Relaxed structures: Zr2B

In Zr2B, every Zr atom was replaced by Ti, Nb or Hf. Each began in the structure of Zr2B, and the atoms and the lattice relaxed within its symmetry.

Zr2B (R3m), relaxed in vdW-DF3-opt2 (Quantum ESPRESSO):
{"group": "R3m", "cell": {"a": 3.181, "c": 34.26}, "sites": [["B", "3a", 0, 0, 0.3833], ["B", "3a", 0, 0, 0.7166], ["Zr", "3a", 0, 0, 0.1003], ["Zr", "3a", 0, 0, 0.2534], ["Zr", "3a", 0, 0, 0.5131], ["Zr", "3a", 0, 0, 0.9996]]}

Zr2B (R3m), relaxed in optB88-vdW (VASP):
{"group": "R3m", "cell": {"a": 3.194, "c": 34.428}, "sites": [["B", "3a", 0, 0, 0.3833], ["B", "3a", 0, 0, 0.7166], ["Zr", "3a", 0, 0, 0.1005], ["Zr", "3a", 0, 0, 0.2534], ["Zr", "3a", 0, 0, 0.5131], ["Zr", "3a", 0, 0, 0.9994]]}

Zr2B (R3m), relaxed in r2SCAN+SOC (our DFT code):
{"group": "R3m", "cell": {"a": 3.208, "c": 34.511}, "sites": [["B", "3a", 0, 0, 0.3833], ["B", "3a", 0, 0, 0.7166], ["Zr", "3a", 0, 0, 0.0001], ["Zr", "3a", 0, 0, 0.0998], ["Zr", "3a", 0, 0, 0.2533], ["Zr", "3a", 0, 0, 0.5133]]}

Zr2B (R3m), relaxed in HSE06 (our DFT code):
{"group": "R3m", "cell": {"a": 3.207, "c": 34.405}, "sites": [["B", "3a", 0, 0, 0.2834], ["B", "3a", 0, 0, 0.6166], ["Zr", "3a", 0, 0, 0.4865], ["Zr", "3a", 0, 0, 0.747], ["Zr", "3a", 0, 0, 0.9007], ["Zr", "3a", 0, 0, 0.9994]]}

Zr2B (R3m), relaxed in HISS (our DFT code):
{"group": "R3m", "cell": {"a": 3.209, "c": 34.425}, "sites": [["B", "3a", 0, 0, 0.3834], ["B", "3a", 0, 0, 0.7167], ["Zr", "3a", 0, 0, 0.0008], ["Zr", "3a", 0, 0, 0.0991], ["Zr", "3a", 0, 0, 0.253], ["Zr", "3a", 0, 0, 0.5134]]}

Zr2B (R3m), relaxed in vdW-DF2 (SIESTA):
{"group": "R3m", "cell": {"a": 3.248, "c": 35.065}, "sites": [["B", "3a", 0, 0, 0.2834], ["B", "3a", 0, 0, 0.6167], ["Zr", "3a", 0, 0, 0.0005], ["Zr", "3a", 0, 0, 0.4872], ["Zr", "3a", 0, 0, 0.7462], ["Zr", "3a", 0, 0, 0.8996]]}

Ti2B (R3m), relaxed in r2SCAN+SOC (our DFT code):
{"group": "R3m", "cell": {"a": 2.988, "c": 30.87}, "sites": [["B", "3a", 0, 0, 0.3834], ["B", "3a", 0, 0, 0.7166], ["Ti", "3a", 0, 0, 0.1016], ["Ti", "3a", 0, 0, 0.2529], ["Ti", "3a", 0, 0, 0.5134], ["Ti", "3a", 0, 0, 0.9983]]}

Ti2B (R3m), relaxed in HSE06 (our DFT code):
{"group": "R3m", "cell": {"a": 2.977, "c": 30.8}, "sites": [["B", "3a", 0, 0, 0.2834], ["B", "3a", 0, 0, 0.6165], ["Ti", "3a", 0, 0, 0.0011], ["Ti", "3a", 0, 0, 0.4864], ["Ti", "3a", 0, 0, 0.7472], ["Ti", "3a", 0, 0, 0.8989]]}

Ti2B (R3m), relaxed in HISS (our DFT code):
{"group": "R3m", "cell": {"a": 2.967, "c": 30.735}, "sites": [["B", "3a", 0, 0, 0.3835], ["B", "3a", 0, 0, 0.7166], ["Ti", "3a", 0, 0, 0.1009], ["Ti", "3a", 0, 0, 0.2529], ["Ti", "3a", 0, 0, 0.5136], ["Ti", "3a", 0, 0, 0.9989]]}

Nb2B (R3m), unstable to distortion according to a learned potential, relaxed in r2SCAN+SOC (our DFT code):
{"group": "R3m", "cell": {"a": 3.023, "c": 32.406}, "sites": [["B", "3a", 0, 0, 0.2835], ["B", "3a", 0, 0, 0.6168], ["Nb", "3a", 0, 0, 0.001], ["Nb", "3a", 0, 0, 0.4885], ["Nb", "3a", 0, 0, 0.7446], ["Nb", "3a", 0, 0, 0.8992]]}

Nb2B (R3m), unstable to distortion according to a learned potential, relaxed in HSE06 (our DFT code):
{"group": "R3m", "cell": {"a": 3.009, "c": 32.389}, "sites": [["B", "3a", 0, 0, 0.2834], ["B", "3a", 0, 0, 0.6168], ["Nb", "3a", 0, 0, 0.0007], ["Nb", "3a", 0, 0, 0.4886], ["Nb", "3a", 0, 0, 0.7446], ["Nb", "3a", 0, 0, 0.8994]]}

Nb2B (R3m), unstable to distortion according to a learned potential, relaxed in HISS (our DFT code):
{"group": "R3m", "cell": {"a": 3.006, "c": 32.287}, "sites": [["B", "3a", 0, 0, 0.3831], ["B", "3a", 0, 0, 0.7167], ["Nb", "3a", 0, 0, 0.1005], ["Nb", "3a", 0, 0, 0.2554], ["Nb", "3a", 0, 0, 0.5114], ["Nb", "3a", 0, 0, 0.9993]]}

Hf2B (R3m), relaxed in r2SCAN (our DFT code):
{"group": "R3m", "cell": {"a": 3.169, "c": 33.678}, "sites": [["B", "3a", 0, 0, 0.3834], ["B", "3a", 0, 0, 0.7166], ["Hf", "3a", 0, 0, 0.1005], ["Hf", "3a", 0, 0, 0.2534], ["Hf", "3a", 0, 0, 0.5131], ["Hf", "3a", 0, 0, 0.9994]]}

Hf2B (R3m), relaxed in PBEsol (our DFT code):
{"group": "R3m", "cell": {"a": 3.144, "c": 33.392}, "sites": [["B", "3a", 0, 0, 0.2834], ["B", "3a", 0, 0, 0.6166], ["Hf", "3a", 0, 0, 0.0008], ["Hf", "3a", 0, 0, 0.4868], ["Hf", "3a", 0, 0, 0.7467], ["Hf", "3a", 0, 0, 0.8993]]}

Hf2B (R3m), relaxed in vdW-DF3-opt2 (Quantum ESPRESSO):
{"group": "R3m", "cell": {"a": 3.146, "c": 33.465}, "sites": [["B", "3a", 0, 0, 0.2834], ["B", "3a", 0, 0, 0.6166], ["Hf", "3a", 0, 0, 0.0011], ["Hf", "3a", 0, 0, 0.4868], ["Hf", "3a", 0, 0, 0.7467], ["Hf", "3a", 0, 0, 0.8989]]}

Hf2B (R3m), relaxed in optB88-vdW (VASP):
{"group": "R3m", "cell": {"a": 3.162, "c": 33.703}, "sites": [["B", "3a", 0, 0, 0.2834], ["B", "3a", 0, 0, 0.6166], ["Hf", "3a", 0, 0, 0.0013], ["Hf", "3a", 0, 0, 0.4868], ["Hf", "3a", 0, 0, 0.7466], ["Hf", "3a", 0, 0, 0.8988]]}

Hf2B (R3m), relaxed in r2SCAN+SOC (our DFT code):
{"group": "R3m", "cell": {"a": 3.166, "c": 33.65}, "sites": [["B", "3a", 0, 0, 0.3834], ["B", "3a", 0, 0, 0.7166], ["Hf", "3a", 0, 0, 0.1006], ["Hf", "3a", 0, 0, 0.2535], ["Hf", "3a", 0, 0, 0.513], ["Hf", "3a", 0, 0, 0.9994]]}

Hf2B (R3m), relaxed in HSE06 (our DFT code):
{"group": "R3m", "cell": {"a": 3.177, "c": 33.784}, "sites": [["B", "3a", 0, 0, 0.2834], ["B", "3a", 0, 0, 0.6166], ["Hf", "3a", 0, 0, 0.0002], ["Hf", "3a", 0, 0, 0.4869], ["Hf", "3a", 0, 0, 0.7467], ["Hf", "3a", 0, 0, 0.8999]]}

Hf2B (R3m), relaxed in HISS (our DFT code):
{"group": "R3m", "cell": {"a": 3.174, "c": 33.732}, "sites": [["B", "3a", 0, 0, 0.2833], ["B", "3a", 0, 0, 0.6165], ["Hf", "3a", 0, 0, 0], ["Hf", "3a", 0, 0, 0.487], ["Hf", "3a", 0, 0, 0.7467], ["Hf", "3a", 0, 0, 0.9]]}

Hf2B (R3m), relaxed in vdW-DF2 (SIESTA):
{"group": "R3m", "cell": {"a": 3.202, "c": 34.178}, "sites": [["B", "3a", 0, 0, 0.3834], ["B", "3a", 0, 0, 0.7166], ["Hf", "3a", 0, 0, 0.1012], ["Hf", "3a", 0, 0, 0.2536], ["Hf", "3a", 0, 0, 0.5129], ["Hf", "3a", 0, 0, 0.9987]]}

Nb2B (R3m), held on the lattice of Zr2B, relaxed in r2SCAN (our DFT code):
{"group": "R3m", "cell": {"a": 3.209, "c": 34.51}, "sites": [["B", "3a", 0, 0, 0.3831], ["B", "3a", 0, 0, 0.7165], ["Nb", "3a", 0, 0, 0.003], ["Nb", "3a", 0, 0, 0.0967], ["Nb", "3a", 0, 0, 0.2574], ["Nb", "3a", 0, 0, 0.5097]]}

Nb2B (R3m), held on the lattice of Zr2B, relaxed in PBEsol (our DFT code):
{"group": "R3m", "cell": {"a": 3.172, "c": 34.106}, "sites": [["B", "3a", 0, 0, 0.2835], ["B", "3a", 0, 0, 0.6168], ["Nb", "3a", 0, 0, 0.49], ["Nb", "3a", 0, 0, 0.7429], ["Nb", "3a", 0, 0, 0.9027], ["Nb", "3a", 0, 0, 0.9976]]}

Nb2B (R3m), held on the lattice of Zr2B, relaxed in r2SCAN+SOC (our DFT code):
{"group": "R3m", "cell": {"a": 3.208, "c": 34.512}, "sites": [["B", "3a", 0, 0, 0.3831], ["B", "3a", 0, 0, 0.7165], ["Nb", "3a", 0, 0, 0.003], ["Nb", "3a", 0, 0, 0.0967], ["Nb", "3a", 0, 0, 0.2573], ["Nb", "3a", 0, 0, 0.5097]]}

Nb2B (R3m), held on the lattice of Zr2B, relaxed in HSE06 (our DFT code):
{"group": "R3m", "cell": {"a": 3.207, "c": 34.403}, "sites": [["B", "3a", 0, 0, 0.2834], ["B", "3a", 0, 0, 0.6169], ["Nb", "3a", 0, 0, 0.4903], ["Nb", "3a", 0, 0, 0.7427], ["Nb", "3a", 0, 0, 0.9037], ["Nb", "3a", 0, 0, 0.9966]]}

Nb2B (R3m), held on the lattice of Zr2B, relaxed in HISS (our DFT code):
{"group": "R3m", "cell": {"a": 3.209, "c": 34.414}, "sites": [["B", "3a", 0, 0, 0.2833], ["B", "3a", 0, 0, 0.617], ["Nb", "3a", 0, 0, 0.4903], ["Nb", "3a", 0, 0, 0.7427], ["Nb", "3a", 0, 0, 0.9039], ["Nb", "3a", 0, 0, 0.9964]]}
